Computed properties of MoW3NiSi7 (Pmm2)

This crystal was modelled from MoCo3NiSi7 (Pmm2; itself made from CoSi2 by substitution) by replacing Co by W.

How was it computed?
Structure relaxed by r2SCAN in the program VASP. Relaxed separately: PBEsol (VASP) and optPBE-vdW (VASP).

Computing times, on virtual CPUs of a shared Intel Xeon server
Method | k-points | One run
r2SCAN (VASP) | 9×4×6 | not given
PBEsol (VASP) | 9×4×6 | not given
optPBE-vdW (VASP) | 9×4×6 | not given
PBEsol+DMFT (w2dynamics) | 10×6×4 | 23 min on 8 CPUs
One run is the wall time to compute the 12-atom cell from scratch, at fixed geometry with those k-points, plus any analysis of its bands, orbitals and charges, which differs between methods. DMFT's k-points and times are for primitive cells, which can have fewer atoms, and one run covers its bands and all the iterations of its loop.

The cell's proportions changed by 40% as it relaxed. The properties listed below are for a state with no moment on Ni. optPBE-vdW is a nonlocal van der Waals functional whose exchange was fitted to molecular dimers. The density of states is a broadened average over interpolated bands, and can be 20% or more from the value at the Fermi level itself.

Where are the atoms?
The crystal is orthorhombic (Pmm2). Its primitive cell in extended XYZ format, in Å:
12
Lattice="3.4214 0 0 0 8.3708 0 0 0 6.4395" pbc="T T T"
Si 1.711 6.271 4.563
Si 1.711 6.441 1.903
Si 0 0 1.72
Si 1.711 2.1 4.563
Si 1.711 1.929 1.903
Si 0 4.185 1.264
Si 0 4.185 5.057
W 0 6.419 0.012
W 0 1.952 0.012
W 1.711 4.185 3.089
Ni 1.711 0 3.217
Mo 0 0 4.895

What does the calculation predict?
Property | Method and value
Formation energy (eV/atom) | r2SCAN gives 0.171, PBEsol gives 0.066, optPBE-vdW gives 0.206
Volume per atom (Å³) | r2SCAN gives 15.37, PBEsol gives 15.01, optPBE-vdW gives 15.79
Density of states within 0.4 eV of E_F (states/eV per atom) | r2SCAN gives 0.47, PBEsol gives 0.53, optPBE-vdW gives 0.54

It has no band gap in r2SCAN. The machine-learned potential PET-OMat-S has no result, as it relaxes the crystal to another structure. Dynamical mean-field theory (PBEsol+DMFT in w2dynamics; U = 3.2 eV and J = 0.53 eV on Mo d; U = 8.5 eV and J = 0.93 eV on Ni d) describes the paramagnet at 600 K. Such results depend on U and J. The paramagnet is a Fermi liquid. It has a mass enhancement of 1.0 and no large unscreened d moment.

What is known of its stability?
In r2SCAN it is unstable against its elements.